Relaxed structures: Si

Biaxial strain was applied to pure Si in the (0001) plane. Positive strain is tensile. The atoms and the rest of the lattice relaxed, so that the only stress is the imposed one.

Si (P63/mmc), relaxed in rMS-RPBEl (VASP):
{"group": "P6_3/mmc", "cell": {"a": 3.85, "c": 6.358}, "sites": [["Si", "4f", "1/3", "2/3", 0.0629]]}

Si (P63/mmc), relaxed in CAM-B3LYP (VASP):
{"group": "P6_3/mmc", "cell": {"a": 3.827, "c": 6.334}, "sites": [["Si", "4f", "1/3", "2/3", 0.063]]}

Si (P63/mmc), -1.5% biaxial strain in the (0001) plane, relaxed in r2SCAN (VASP):
{"group": "P6_3/mmc", "cell": {"a": 3.772, "c": 6.368}, "sites": [["Si", "4f", "1/3", "2/3", 0.0644]]}

Si (P63/mmc), -1.5% biaxial strain in the (0001) plane, relaxed in LDA (Quantum ESPRESSO):
{"group": "P6_3/mmc", "cell": {"a": 3.74, "c": 6.316}, "sites": [["Si", "4f", "1/3", "2/3", 0.0645]]}

Si (P63/mmc), -1.5% biaxial strain in the (0001) plane, relaxed in rMS-RPBEl (VASP):
{"group": "P6_3/mmc", "cell": {"a": 3.792, "c": 6.391}, "sites": [["Si", "4f", "1/3", "2/3", 0.0642]]}

Si (P63/mmc), -1.5% biaxial strain in the (0001) plane, relaxed in CAM-B3LYP (VASP):
{"group": "P6_3/mmc", "cell": {"a": 3.769, "c": 6.362}, "sites": [["Si", "4f", "1/3", "2/3", 0.0642]]}

Si (P63/mmc), -0.75% biaxial strain in the (0001) plane, relaxed in r2SCAN (VASP):
{"group": "P6_3/mmc", "cell": {"a": 3.801, "c": 6.352}, "sites": [["Si", "4f", "1/3", "2/3", 0.0637]]}

Si (P63/mmc), -0.75% biaxial strain in the (0001) plane, relaxed in LDA (Quantum ESPRESSO):
{"group": "P6_3/mmc", "cell": {"a": 3.768, "c": 6.297}, "sites": [["Si", "4f", "1/3", "2/3", 0.0637]]}

Si (P63/mmc), -0.75% biaxial strain in the (0001) plane, relaxed in rMS-RPBEl (VASP):
{"group": "P6_3/mmc", "cell": {"a": 3.821, "c": 6.374}, "sites": [["Si", "4f", "1/3", "2/3", 0.0635]]}

Si (P63/mmc), -0.75% biaxial strain in the (0001) plane, relaxed in CAM-B3LYP (VASP):
{"group": "P6_3/mmc", "cell": {"a": 3.798, "c": 6.347}, "sites": [["Si", "4f", "1/3", "2/3", 0.0636]]}

Si (P63/mmc), +0.75% biaxial strain in the (0001) plane, relaxed in r2SCAN (VASP):
{"group": "P6_3/mmc", "cell": {"a": 3.858, "c": 6.322}, "sites": [["Si", "4f", "1/3", "2/3", 0.0625]]}

Si (P63/mmc), +0.75% biaxial strain in the (0001) plane, relaxed in PBEsol (VASP):
{"group": "P6_3/mmc", "cell": {"a": 3.855, "c": 6.309}, "sites": [["Si", "4f", "1/3", "2/3", 0.0623]]}

Si (P63/mmc), +0.75% biaxial strain in the (0001) plane, relaxed in LDA (Quantum ESPRESSO):
{"group": "P6_3/mmc", "cell": {"a": 3.825, "c": 6.264}, "sites": [["Si", "4f", "1/3", "2/3", 0.0624]]}

Si (P63/mmc), +0.75% biaxial strain in the (0001) plane, relaxed in rMS-RPBEl (VASP):
{"group": "P6_3/mmc", "cell": {"a": 3.879, "c": 6.343}, "sites": [["Si", "4f", "1/3", "2/3", 0.0623]]}

Si (P63/mmc), +0.75% biaxial strain in the (0001) plane, relaxed in CAM-B3LYP (VASP):
{"group": "P6_3/mmc", "cell": {"a": 3.855, "c": 6.321}, "sites": [["Si", "4f", "1/3", "2/3", 0.0625]]}

Si (P63/mmc), +1.5% biaxial strain in the (0001) plane, relaxed in r2SCAN (VASP):
{"group": "P6_3/mmc", "cell": {"a": 3.887, "c": 6.309}, "sites": [["Si", "4f", "1/3", "2/3", 0.0619]]}

Si (P63/mmc), +1.5% biaxial strain in the (0001) plane, relaxed in LDA (Quantum ESPRESSO):
{"group": "P6_3/mmc", "cell": {"a": 3.854, "c": 6.249}, "sites": [["Si", "4f", "1/3", "2/3", 0.0617]]}

Si (P63/mmc), +1.5% biaxial strain in the (0001) plane, relaxed in rMS-RPBEl (VASP):
{"group": "P6_3/mmc", "cell": {"a": 3.908, "c": 6.33}, "sites": [["Si", "4f", "1/3", "2/3", 0.0617]]}

Si (P63/mmc), +1.5% biaxial strain in the (0001) plane, relaxed in CAM-B3LYP (VASP):
{"group": "P6_3/mmc", "cell": {"a": 3.884, "c": 6.308}, "sites": [["Si", "4f", "1/3", "2/3", 0.062]]}

Si (P63/mmc), +1.5% biaxial strain in the (0001) plane, other dimensions held, relaxed in r2SCAN (VASP):
{"group": "P6_3/mmc", "cell": {"a": 3.887, "c": 6.336}, "sites": [["Si", "4f", "1/3", "2/3", 0.0621]]}

Si (P63/mmc), +1.5% biaxial strain in the (0001) plane, other dimensions held, relaxed in PBEsol (VASP):
{"group": "P6_3/mmc", "cell": {"a": 3.884, "c": 6.326}, "sites": [["Si", "4f", "1/3", "2/3", 0.062]]}

Si (P63/mmc), +1.5% biaxial strain in the (0001) plane, other dimensions held, relaxed in LDA (Quantum ESPRESSO):
{"group": "P6_3/mmc", "cell": {"a": 3.854, "c": 6.28}, "sites": [["Si", "4f", "1/3", "2/3", 0.062]]}

Si (P63/mmc), +1.5% biaxial strain in the (0001) plane, other dimensions held, relaxed in rMS-RPBEl (VASP):
{"group": "P6_3/mmc", "cell": {"a": 3.908, "c": 6.358}, "sites": [["Si", "4f", "1/3", "2/3", 0.062]]}

Si (P63/mmc), +1.5% biaxial strain in the (0001) plane, other dimensions held, relaxed in CAM-B3LYP (VASP):
{"group": "P6_3/mmc", "cell": {"a": 3.884, "c": 6.334}, "sites": [["Si", "4f", "1/3", "2/3", 0.0622]]}
